Relaxed structures: InN

Biaxial strain was applied to InN in the (0001) plane. Positive strain is tensile. The atoms and the rest of the lattice relaxed, so that the only stress is the imposed one.

InN (P63mc), +1% biaxial strain in the (0001) plane, relaxed in PBEsol (GPAW):
{"group": "P6_3mc", "cell": {"a": 3.567, "c": 5.66}, "sites": [["In", "2b", "1/3", "2/3", 0.9986], ["N", "2b", "1/3", "2/3", 0.3814]]}

InN (P63mc), +2% biaxial strain in the (0001) plane, relaxed in PBEsol (GPAW):
{"group": "P6_3mc", "cell": {"a": 3.602, "c": 5.613}, "sites": [["In", "2b", "1/3", "2/3", 0.9966], ["N", "2b", "1/3", "2/3", 0.3834]]}
